Relaxed structures: CsRbCd2P2

Films of CsRbCd2P2 with (11-20) faces were cut to different thicknesses. Each has the bulk's composition, and bare surfaces. The in-plane lattice was held at the bulk's, and all atoms relaxed.

CsRbCd2P2 (P-3m1), relaxed in HSE06 (our DFT code):
{"group": "P-3m1", "cell": {"a": 4.429, "c": 11.199}, "sites": [["Cd", "2d", "1/3", "2/3", 0.2598], ["Cs", "1a", 0, 0, 0], ["P", "2d", "1/3", "2/3", 0.7414], ["Rb", "1b", 0, 0, 0.5]]}

CsRbCd2P2 (P-3m1), relaxed in r2SCAN+D4+SOC (our DFT code):
{"group": "P-3m1", "cell": {"a": 4.412, "c": 11.035}, "sites": [["Cd", "2d", "1/3", "2/3", 0.2609], ["Cs", "1a", 0, 0, 0], ["P", "2d", "1/3", "2/3", 0.7401], ["Rb", "1b", 0, 0, 0.5]]}

CsRbCd2P2 (P-3m1), relaxed in LDA (SIESTA):
{"group": "P-3m1", "cell": {"a": 4.353, "c": 10.674}, "sites": [["Cd", "2d", "1/3", "2/3", 0.2604], ["Cs", "1a", 0, 0, 0], ["P", "2d", "1/3", "2/3", 0.7415], ["Rb", "1b", 0, 0, 0.5]]}

The (11-20) surface of CsRbCd2P2 (P-3m1), 4.4 Å film, relaxed in HSE06 (our DFT code):
12
Lattice="11.1987 0 0 0 7.6716 0 0 0 15.1905" pbc="T T F"
Cs 0 3.836 4.273
Rb 5.599 3.836 5.754
P 2.541 2.702 6.137
P 8.657 4.969 6.137
Cd 2.334 0.736 7.516
Cd 8.865 6.936 7.516
Cd 8.865 3.1 7.674
Cd 2.334 4.572 7.674
P 8.657 1.133 9.053
P 2.541 6.538 9.053
Rb 5.599 0 9.436
Cs 0 0 10.917

The (11-20) surface of CsRbCd2P2 (P-3m1), 4.4 Å film, relaxed in PBEsol (our DFT code):
12
Lattice="10.9659 0 0 0 7.5883 0 0 0 15.1905" pbc="T T F"
Cs 0 3.794 4.29
Rb 5.483 3.794 6.113
P 2.442 2.528 6.152
P 8.524 5.06 6.152
Cd 2.142 0.579 7.51
Cd 8.824 7.01 7.51
Cd 8.824 3.215 7.68
Cd 2.142 4.373 7.68
P 8.524 1.266 9.039
P 2.442 6.322 9.039
Rb 5.483 0 9.077
Cs 0 0 10.9

The (11-20) surface of CsRbCd2P2 (P-3m1), 4.4 Å film, relaxed in r2SCAN (our DFT code):
12
Lattice="11.1237 0 0 0 7.6632 0 0 0 15.1905" pbc="T T F"
Cs 0 3.832 4.373
Rb 5.562 3.832 6.138
P 2.532 2.377 6.163
P 8.591 5.287 6.163
Cd 2.224 0.383 7.472
Cd 8.9 7.28 7.472
Cd 8.9 3.449 7.718
Cd 2.224 4.215 7.718
P 8.591 1.455 9.027
P 2.532 6.208 9.027
Rb 5.562 0 9.052
Cs 0 0 10.817

The (11-20) surface of CsRbCd2P2 (P-3m1), 4.4 Å film, relaxed in r2SCAN+D4+SOC (our DFT code):
12
Lattice="11.0355 0 0 0 7.6414 0 0 0 15.1905" pbc="T T F"
Cs 0 3.821 4.343
P 2.49 2.329 6.167
Rb 5.518 3.821 6.238
P 8.545 5.312 6.167
Cd 2.145 0.337 7.467
Cd 8.89 7.304 7.467
Cd 8.89 3.484 7.724
Cd 2.145 4.158 7.724
Rb 5.518 0 8.953
P 8.545 1.491 9.024
P 2.49 6.15 9.024
Cs 0 0 10.847

The (11-20) surface of CsRbCd2P2 (P-3m1), 6.6 Å film, relaxed in HSE06 (our DFT code):
18
Lattice="11.1987 0 0 0 7.6716 0 0 0 17.3811" pbc="T T F"
Cs 0 3.836 5.991
Rb 5.599 3.836 6.243
P 2.876 1.626 6.309
P 8.323 6.046 6.309
Cd 8.309 0.68 6.98
Cd 2.889 6.992 6.98
Cs 0 0 8.691
Rb 5.599 0 8.691
Cd 2.862 2.457 8.691
P 8.285 2.514 8.691
P 2.914 5.158 8.691
Cd 8.336 5.214 8.691
Cd 8.309 0.68 10.401
Cd 2.889 6.992 10.401
P 2.876 1.626 11.072
Rb 5.599 3.836 11.138
P 8.323 6.046 11.072
Cs 0 3.836 11.39

The (11-20) surface of CsRbCd2P2 (P-3m1), 6.6 Å film, relaxed in PBEsol (our DFT code):
18
Lattice="10.9659 0 0 0 7.5883 0 0 0 17.3811" pbc="T T F"
Cs 0 3.794 6.122
P 2.822 1.566 6.322
Rb 5.483 3.794 6.304
P 8.144 6.022 6.322
Cd 8.141 0.725 7.003
Cd 2.825 6.863 7.003
Cs 0 0 8.691
Rb 5.483 0 8.691
Cd 2.81 2.368 8.691
P 8.144 2.566 8.691
P 2.822 5.022 8.691
Cd 8.156 5.22 8.691
Cd 8.141 0.725 10.378
Cd 2.825 6.863 10.378
P 2.822 1.566 11.059
Rb 5.483 3.794 11.077
P 8.144 6.022 11.059
Cs 0 3.794 11.259

The (11-20) surface of CsRbCd2P2 (P-3m1), 6.6 Å film, relaxed in r2SCAN (our DFT code):
18
Lattice="11.1237 0 0 0 7.6632 0 0 0 17.3811" pbc="T T F"
Cs 0 3.832 6.039
P 2.873 1.559 6.312
Rb 5.562 3.832 6.258
P 8.251 6.104 6.312
Cd 8.248 0.743 6.99
Cd 2.876 6.921 6.99
Cs 0 0 8.691
Rb 5.562 0 8.691
Cd 2.856 2.393 8.691
P 8.237 2.586 8.691
P 2.887 5.077 8.691
Cd 8.268 5.271 8.691
Cd 8.248 0.743 10.391
Cd 2.876 6.921 10.391
P 2.873 1.559 11.069
Rb 5.562 3.832 11.123
P 8.251 6.104 11.069
Cs 0 3.832 11.342

The (11-20) surface of CsRbCd2P2 (P-3m1), 6.6 Å film, relaxed in r2SCAN+D4+SOC (our DFT code):
18
Lattice="11.0355 0 0 0 7.6414 0 0 0 17.3811" pbc="T T F"
Cs 0 3.821 6.039
P 2.853 1.54 6.314
Rb 5.518 3.821 6.251
P 8.182 6.102 6.314
Cd 8.181 0.761 6.986
Cd 2.855 6.88 6.986
Cs 0 0 8.691
Rb 5.518 0 8.691
Cd 2.836 2.375 8.691
P 8.172 2.596 8.691
P 2.863 5.045 8.691
Cd 8.199 5.266 8.691
Cd 8.181 0.761 10.395
Cd 2.855 6.88 10.395
P 2.853 1.54 11.067
Rb 5.518 3.821 11.13
P 8.182 6.102 11.067
Cs 0 3.821 11.342

The (11-20) surface of CsRbCd2P2 (P-3m1), 8.8 Å film, relaxed in HSE06 (our DFT code):
24
Lattice="11.1987 0 0 0 7.6716 0 0 0 19.5716" pbc="T T F"
Cs 0 3.836 5.813
Rb 5.599 3.836 6.09
P 2.851 1.621 6.268
P 8.348 6.051 6.268
Cd 8.296 0.634 7.061
Cd 2.903 7.037 7.061
Cd 2.879 2.59 8.56
Cd 8.319 5.081 8.56
P 8.276 2.462 8.699
P 2.923 5.21 8.699
Cs 0 0 8.961
Rb 5.599 0 9.007
Cs 0 3.836 10.611
Rb 5.599 3.836 10.564
P 2.923 1.374 10.872
P 8.276 6.297 10.872
Cd 8.319 1.245 11.012
Cd 2.879 6.426 11.012
Cd 2.903 3.201 12.511
Cd 8.296 4.47 12.511
P 8.348 2.215 13.304
P 2.851 5.457 13.304
Rb 5.599 0 13.482
Cs 0 0 13.758

The (11-20) surface of CsRbCd2P2 (P-3m1), 8.8 Å film, relaxed in PBEsol (our DFT code):
24
Lattice="10.9659 0 0 0 7.5883 0 0 0 19.5716" pbc="T T F"
Cs 0 3.794 5.964
Rb 5.483 3.794 6.186
P 2.795 1.581 6.306
P 8.17 6.007 6.306
Cd 8.13 0.665 7.082
Cd 2.836 6.924 7.082
Cd 2.819 2.505 8.596
Cd 8.147 5.084 8.596
P 8.117 2.491 8.695
P 2.849 5.098 8.695
Cs 0 0 8.978
Rb 5.483 0 9.003
Cs 0 3.794 10.594
Rb 5.483 3.794 10.568
P 2.849 1.303 10.877
P 8.117 6.285 10.877
Cd 8.147 1.289 10.976
Cd 2.819 6.299 10.976
Cd 2.836 3.13 12.49
Cd 8.13 4.459 12.49
P 8.17 2.213 13.266
P 2.795 5.375 13.266
Rb 5.483 0 13.386
Cs 0 0 13.607

The (11-20) surface of CsRbCd2P2 (P-3m1), 8.8 Å film, relaxed in r2SCAN (our DFT code):
24
Lattice="11.1237 0 0 0 7.6632 0 0 0 19.5716" pbc="T T F"
Cs 0 3.832 5.872
Rb 5.562 3.832 6.132
P 2.842 1.571 6.288
P 8.282 6.092 6.288
Cd 8.24 0.687 7.06
Cd 2.883 6.976 7.06
Cd 2.87 2.533 8.58
Cd 8.253 5.13 8.58
P 8.212 2.516 8.686
P 2.911 5.147 8.686
Cs 0 0 8.955
Rb 5.562 0 8.97
Cs 0 3.832 10.617
Rb 5.562 3.832 10.601
P 2.911 1.315 10.886
P 8.212 6.348 10.886
Cd 8.253 1.299 10.992
Cd 2.87 6.365 10.992
Cd 2.883 3.145 12.512
Cd 8.24 4.519 12.512
P 8.282 2.261 13.284
P 2.842 5.402 13.284
Rb 5.562 0 13.44
Cs 0 0 13.7

The (11-20) surface of CsRbCd2P2 (P-3m1), 8.8 Å film, relaxed in r2SCAN+D4+SOC (our DFT code):
24
Lattice="11.0355 0 0 0 7.6414 0 0 0 19.5716" pbc="T T F"
Cs 0 3.821 5.879
Rb 5.518 3.821 6.13
P 2.823 1.555 6.292
P 8.212 6.086 6.292
Cd 8.174 0.702 7.056
Cd 2.862 6.94 7.056
Cd 2.85 2.515 8.582
Cd 8.185 5.126 8.582
P 8.146 2.522 8.687
P 2.889 5.12 8.687
Cs 0 0 8.957
Rb 5.518 0 8.969
Cs 0 3.821 10.615
Rb 5.518 3.821 10.603
P 2.889 1.299 10.884
P 8.146 6.342 10.884
Cd 8.185 1.305 10.989
Cd 2.85 6.336 10.989
Cd 2.862 3.119 12.515
Cd 8.174 4.522 12.515
P 8.212 2.265 13.28
P 2.823 5.376 13.28
Rb 5.518 0 13.442
Cs 0 0 13.692

The (11-20) surface of CsRbCd2P2 (P-3m1), 11.0 Å film, relaxed in HSE06 (our DFT code):
30
Lattice="11.1987 0 0 0 7.6716 0 0 0 21.7622" pbc="T T F"
Cs 0 3.836 5.878
Rb 5.599 3.836 6.151
P 2.864 1.572 6.274
P 8.335 6.1 6.274
Cd 8.288 0.699 7.026
Cd 2.91 6.973 7.026
Cd 2.886 2.526 8.585
Cd 8.313 5.145 8.585
P 8.284 2.533 8.674
P 2.915 5.139 8.674
Cs 0 0 8.767
Rb 5.599 0 8.851
Cd 8.308 1.208 10.881
P 2.904 1.362 10.881
Cs 0 3.836 10.881
Rb 5.599 3.836 10.881
P 8.294 6.31 10.881
Cd 2.89 6.464 10.881
Rb 5.599 0 12.911
Cs 0 0 12.995
P 8.284 2.533 13.088
P 2.915 5.139 13.088
Cd 2.886 2.526 13.177
Cd 8.313 5.145 13.177
Cd 8.288 0.699 14.736
Cd 2.91 6.973 14.736
P 2.864 1.572 15.489
P 8.335 6.1 15.489
Rb 5.599 3.836 15.611
Cs 0 3.836 15.884

The (11-20) surface of CsRbCd2P2 (P-3m1), 11.0 Å film, relaxed in PBEsol (our DFT code):
30
Lattice="10.9659 0 0 0 7.5883 0 0 0 21.7622" pbc="T T F"
Cs 0 3.794 6.028
Rb 5.483 3.794 6.24
P 2.806 1.541 6.309
P 8.16 6.048 6.309
Cd 8.126 0.714 7.068
Cd 2.84 6.875 7.068
Cd 2.825 2.464 8.609
Cd 8.141 5.124 8.609
P 8.13 2.543 8.699
P 2.836 5.045 8.699
Cs 0 0 8.826
Rb 5.483 0 8.875
Cd 8.137 1.221 10.881
P 2.846 1.325 10.881
Cs 0 3.794 10.881
Rb 5.483 3.794 10.881
P 8.12 6.264 10.881
Cd 2.829 6.367 10.881
Cs 0 0 12.936
Rb 5.483 0 12.888
P 8.13 2.543 13.063
P 2.836 5.045 13.063
Cd 2.825 2.464 13.153
Cd 8.141 5.124 13.153
Cd 8.126 0.714 14.694
Cd 2.84 6.875 14.694
P 2.806 1.541 15.453
Rb 5.483 3.794 15.522
P 8.16 6.048 15.453
Cs 0 3.794 15.734

The (11-20) surface of CsRbCd2P2 (P-3m1), 11.0 Å film, relaxed in r2SCAN (our DFT code):
30
Lattice="11.1237 0 0 0 7.6632 0 0 0 21.7622" pbc="T T F"
Cs 0 3.832 5.919
Rb 5.562 3.832 6.172
P 2.855 1.532 6.281
P 8.269 6.131 6.281
Cd 8.232 0.734 7.036
Cd 2.891 6.929 7.036
Cd 2.875 2.489 8.588
Cd 8.249 5.174 8.588
P 8.227 2.568 8.678
P 2.897 5.095 8.678
Cs 0 0 8.786
Rb 5.562 0 8.839
Cd 8.24 1.233 10.881
P 2.902 1.333 10.881
Cs 0 3.832 10.881
Rb 5.562 3.832 10.881
P 8.222 6.33 10.881
Cd 2.883 6.43 10.881
Rb 5.562 0 12.923
Cs 0 0 12.977
P 8.227 2.568 13.084
P 2.897 5.095 13.084
Cd 2.875 2.489 13.175
Cd 8.249 5.174 13.175
Cd 8.232 0.734 14.726
Cd 2.891 6.929 14.726
P 2.855 1.532 15.482
P 8.269 6.131 15.482
Rb 5.562 3.832 15.591
Cs 0 3.832 15.843

The (11-20) surface of CsRbCd2P2 (P-3m1), 11.0 Å film, relaxed in r2SCAN+D4+SOC (our DFT code):
30
Lattice="11.0355 0 0 0 7.6414 0 0 0 21.7622" pbc="T T F"
Cs 0 3.821 5.929
Rb 5.518 3.821 6.169
P 2.836 1.521 6.287
P 8.2 6.121 6.287
Cd 8.167 0.744 7.036
Cd 2.869 6.897 7.036
Cd 2.855 2.475 8.592
Cd 8.18 5.166 8.592
P 8.16 2.57 8.683
P 2.876 5.072 8.683
Cs 0 0 8.797
Rb 5.518 0 8.844
Cd 8.173 1.237 10.881
P 2.882 1.323 10.881
Cs 0 3.821 10.881
Rb 5.518 3.821 10.881
P 8.153 6.318 10.881
Cd 2.863 6.404 10.881
Rb 5.518 0 12.918
Cs 0 0 12.965
P 8.16 2.57 13.079
P 2.876 5.072 13.079
Cd 2.855 2.475 13.17
Cd 8.18 5.166 13.17
Cd 8.167 0.744 14.726
Cd 2.869 6.897 14.726
P 2.836 1.521 15.475
P 8.2 6.121 15.475
Rb 5.518 3.821 15.593
Cs 0 3.821 15.833

The (11-20) surface of CsRbCd2P2 (P-3m1), 11.0 Å film, relaxed in LDA (SIESTA):
30
Lattice="10.675 0 0 0 7.5403 0 0 0 21.7622" pbc="T T F"
Cs 0 3.77 6.169
P 2.747 1.517 6.319
Rb 5.337 3.77 6.345
P 7.928 6.024 6.319
Cd 7.896 0.735 7.075
Cd 2.779 6.805 7.075
Cd 2.754 2.412 8.618
Cd 7.921 5.129 8.618
P 7.924 2.559 8.711
P 2.751 4.981 8.711
Cs 0 0 8.845
Rb 5.337 0 8.906
Cd 7.923 1.244 10.881
P 2.772 1.29 10.881
Cs 0 3.77 10.881
Rb 5.337 3.77 10.881
Cd 2.752 6.296 10.881
P 7.903 6.25 10.881
Cs 0 0 12.917
Rb 5.337 0 12.856
Cd 2.754 2.412 13.144
P 7.924 2.559 13.052
P 2.751 4.981 13.052
Cd 7.921 5.129 13.144
Cd 7.896 0.735 14.687
Cd 2.779 6.805 14.687
P 2.747 1.517 15.443
Rb 5.337 3.77 15.418
P 7.928 6.024 15.443
Cs 0 3.77 15.593
